Relaxed structures: In2Ga6Te3Se5

Hydrostatic pressure was applied to In2Ga6Te3Se5. The atoms and the lattice relaxed at each pressure.

In2Ga6Te3Se5 (P3m1), relaxed in vdW-DF-cx (SIESTA):
{"group": "P3m1", "cell": {"a": 3.994, "c": 33.073}, "sites": [["Ga", "1a", 0, 0, 0.0308], ["Ga", "1a", 0, 0, 0.9563], ["Ga", "1b", "1/3", "2/3", 0.216], ["Ga", "1b", "1/3", "2/3", 0.2905], ["Ga", "1c", "2/3", "1/3", 0.7208], ["Ga", "1c", "2/3", "1/3", 0.7952], ["In", "1a", 0, 0, 0.4584], ["In", "1a", 0, 0, 0.5429], ["Se", "1a", 0, 0, 0.324], ["Se", "1a", 0, 0, 0.8287], ["Se", "1b", "1/3", "2/3", 0.418], ["Se", "1b", "1/3", "2/3", 0.5834], ["Se", "1c", "2/3", "1/3", 0.9229], ["Te", "1a", 0, 0, 0.1753], ["Te", "1a", 0, 0, 0.6802], ["Te", "1c", "2/3", "1/3", 0.0716]]}

In2Ga6Te3Se5 (P3m1), at 0.5 GPa, relaxed in r2SCAN+D3(BJ) (VASP):
{"group": "P3m1", "cell": {"a": 3.931, "c": 32.792}, "sites": [["Ga", "1a", 0, 0, 0.0308], ["Ga", "1a", 0, 0, 0.9569], ["Ga", "1b", "1/3", "2/3", 0.216], ["Ga", "1b", "1/3", "2/3", 0.2899], ["Ga", "1c", "2/3", "1/3", 0.7217], ["Ga", "1c", "2/3", "1/3", 0.7956], ["In", "1a", 0, 0, 0.4577], ["In", "1a", 0, 0, 0.5423], ["Se", "1a", 0, 0, 0.3226], ["Se", "1a", 0, 0, 0.8283], ["Se", "1b", "1/3", "2/3", 0.4178], ["Se", "1b", "1/3", "2/3", 0.5824], ["Se", "1c", "2/3", "1/3", 0.9244], ["Te", "1a", 0, 0, 0.176], ["Te", "1a", 0, 0, 0.6817], ["Te", "1c", "2/3", "1/3", 0.0709]]}

In2Ga6Te3Se5 (P3m1), at 0.5 GPa, relaxed in PBE+D3(BJ) (VASP):
{"group": "P3m1", "cell": {"a": 3.943, "c": 32.372}, "sites": [["Ga", "1a", 0, 0, 0.0323], ["Ga", "1a", 0, 0, 0.957], ["Ga", "1b", "1/3", "2/3", 0.2147], ["Ga", "1b", "1/3", "2/3", 0.29], ["Ga", "1c", "2/3", "1/3", 0.7205], ["Ga", "1c", "2/3", "1/3", 0.7958], ["In", "1a", 0, 0, 0.4573], ["In", "1a", 0, 0, 0.5432], ["Se", "1a", 0, 0, 0.3238], ["Se", "1a", 0, 0, 0.8297], ["Se", "1b", "1/3", "2/3", 0.4162], ["Se", "1b", "1/3", "2/3", 0.5846], ["Se", "1c", "2/3", "1/3", 0.9233], ["Te", "1a", 0, 0, 0.1735], ["Te", "1a", 0, 0, 0.6794], ["Te", "1c", "2/3", "1/3", 0.0737]]}

In2Ga6Te3Se5 (P3m1), at 0.5 GPa, relaxed in vdW-DF-cx (SIESTA):
{"group": "P3m1", "cell": {"a": 3.979, "c": 32.708}, "sites": [["Ga", "1a", 0, 0, 0.0318], ["Ga", "1a", 0, 0, 0.9568], ["Ga", "1b", "1/3", "2/3", 0.2154], ["Ga", "1b", "1/3", "2/3", 0.2904], ["Ga", "1c", "2/3", "1/3", 0.7206], ["Ga", "1c", "2/3", "1/3", 0.7956], ["In", "1a", 0, 0, 0.4575], ["In", "1a", 0, 0, 0.5426], ["Se", "1a", 0, 0, 0.3243], ["Se", "1a", 0, 0, 0.8297], ["Se", "1b", "1/3", "2/3", 0.4166], ["Se", "1b", "1/3", "2/3", 0.5838], ["Se", "1c", "2/3", "1/3", 0.923], ["Te", "1a", 0, 0, 0.1742], ["Te", "1a", 0, 0, 0.6795], ["Te", "1c", "2/3", "1/3", 0.0732]]}

In2Ga6Te3Se5 (P3m1), at 1 GPa, relaxed in r2SCAN+D3(BJ) (VASP):
{"group": "P3m1", "cell": {"a": 3.918, "c": 32.52}, "sites": [["Ga", "1a", 0, 0, 0.0311], ["Ga", "1a", 0, 0, 0.9568], ["Ga", "1b", "1/3", "2/3", 0.2165], ["Ga", "1b", "1/3", "2/3", 0.2908], ["Ga", "1c", "2/3", "1/3", 0.7208], ["Ga", "1c", "2/3", "1/3", 0.795], ["In", "1a", 0, 0, 0.4575], ["In", "1a", 0, 0, 0.5425], ["Se", "1a", 0, 0, 0.3237], ["Se", "1a", 0, 0, 0.8281], ["Se", "1b", "1/3", "2/3", 0.4172], ["Se", "1b", "1/3", "2/3", 0.583], ["Se", "1c", "2/3", "1/3", 0.9239], ["Te", "1a", 0, 0, 0.176], ["Te", "1a", 0, 0, 0.6805], ["Te", "1c", "2/3", "1/3", 0.0717]]}

In2Ga6Te3Se5 (P3m1), at 1 GPa, relaxed in PBE+D3(BJ) (VASP):
{"group": "P3m1", "cell": {"a": 3.929, "c": 32.115}, "sites": [["Ga", "1a", 0, 0, 0.0324], ["Ga", "1a", 0, 0, 0.9567], ["Ga", "1b", "1/3", "2/3", 0.2145], ["Ga", "1b", "1/3", "2/3", 0.2902], ["Ga", "1c", "2/3", "1/3", 0.7204], ["Ga", "1c", "2/3", "1/3", 0.7961], ["In", "1a", 0, 0, 0.4572], ["In", "1a", 0, 0, 0.5435], ["Se", "1a", 0, 0, 0.3243], ["Se", "1a", 0, 0, 0.8302], ["Se", "1b", "1/3", "2/3", 0.4156], ["Se", "1b", "1/3", "2/3", 0.5853], ["Se", "1c", "2/3", "1/3", 0.9227], ["Te", "1a", 0, 0, 0.1729], ["Te", "1a", 0, 0, 0.6789], ["Te", "1c", "2/3", "1/3", 0.0742]]}

In2Ga6Te3Se5 (P3m1), at 1 GPa, relaxed in vdW-DF-cx (SIESTA):
{"group": "P3m1", "cell": {"a": 3.962, "c": 32.473}, "sites": [["Ga", "1a", 0, 0, 0.0315], ["Ga", "1a", 0, 0, 0.9562], ["Ga", "1b", "1/3", "2/3", 0.2154], ["Ga", "1b", "1/3", "2/3", 0.2907], ["Ga", "1c", "2/3", "1/3", 0.7204], ["Ga", "1c", "2/3", "1/3", 0.7956], ["In", "1a", 0, 0, 0.4577], ["In", "1a", 0, 0, 0.5433], ["Se", "1a", 0, 0, 0.3251], ["Se", "1a", 0, 0, 0.83], ["Se", "1b", "1/3", "2/3", 0.4164], ["Se", "1b", "1/3", "2/3", 0.5849], ["Se", "1c", "2/3", "1/3", 0.922], ["Te", "1a", 0, 0, 0.1738], ["Te", "1a", 0, 0, 0.6789], ["Te", "1c", "2/3", "1/3", 0.0733]]}

In2Ga6Te3Se5 (P3m1), at 2 GPa, relaxed in r2SCAN+D3(BJ) (VASP):
{"group": "P3m1", "cell": {"a": 3.895, "c": 32.053}, "sites": [["Ga", "1a", 0, 0, 0.0315], ["Ga", "1a", 0, 0, 0.9565], ["Ga", "1b", "1/3", "2/3", 0.2153], ["Ga", "1b", "1/3", "2/3", 0.2903], ["Ga", "1c", "2/3", "1/3", 0.7211], ["Ga", "1c", "2/3", "1/3", 0.7961], ["In", "1a", 0, 0, 0.4571], ["In", "1a", 0, 0, 0.543], ["Se", "1a", 0, 0, 0.3239], ["Se", "1a", 0, 0, 0.8297], ["Se", "1b", "1/3", "2/3", 0.416], ["Se", "1b", "1/3", "2/3", 0.5843], ["Se", "1c", "2/3", "1/3", 0.9231], ["Te", "1a", 0, 0, 0.1742], ["Te", "1a", 0, 0, 0.6801], ["Te", "1c", "2/3", "1/3", 0.0728]]}

In2Ga6Te3Se5 (P3m1), at 2 GPa, relaxed in PBE+D3(BJ) (VASP):
{"group": "P3m1", "cell": {"a": 3.903, "c": 31.715}, "sites": [["Ga", "1a", 0, 0, 0.0326], ["Ga", "1a", 0, 0, 0.9564], ["Ga", "1b", "1/3", "2/3", 0.2141], ["Ga", "1b", "1/3", "2/3", 0.2904], ["Ga", "1c", "2/3", "1/3", 0.7202], ["Ga", "1c", "2/3", "1/3", 0.7964], ["In", "1a", 0, 0, 0.4569], ["In", "1a", 0, 0, 0.5438], ["Se", "1a", 0, 0, 0.3251], ["Se", "1a", 0, 0, 0.8312], ["Se", "1b", "1/3", "2/3", 0.4146], ["Se", "1b", "1/3", "2/3", 0.5865], ["Se", "1c", "2/3", "1/3", 0.9218], ["Te", "1a", 0, 0, 0.1719], ["Te", "1a", 0, 0, 0.678], ["Te", "1c", "2/3", "1/3", 0.0751]]}

In2Ga6Te3Se5 (P3m1), at 2 GPa, relaxed in vdW-DF-cx (SIESTA):
{"group": "P3m1", "cell": {"a": 3.937, "c": 32.049}, "sites": [["Ga", "1a", 0, 0, 0.0323], ["Ga", "1a", 0, 0, 0.9564], ["Ga", "1b", "1/3", "2/3", 0.2148], ["Ga", "1b", "1/3", "2/3", 0.2907], ["Ga", "1c", "2/3", "1/3", 0.7203], ["Ga", "1c", "2/3", "1/3", 0.7961], ["In", "1a", 0, 0, 0.457], ["In", "1a", 0, 0, 0.5432], ["Se", "1a", 0, 0, 0.3256], ["Se", "1a", 0, 0, 0.8311], ["Se", "1b", "1/3", "2/3", 0.4149], ["Se", "1b", "1/3", "2/3", 0.5855], ["Se", "1c", "2/3", "1/3", 0.9216], ["Te", "1a", 0, 0, 0.1727], ["Te", "1a", 0, 0, 0.6782], ["Te", "1c", "2/3", "1/3", 0.0747]]}
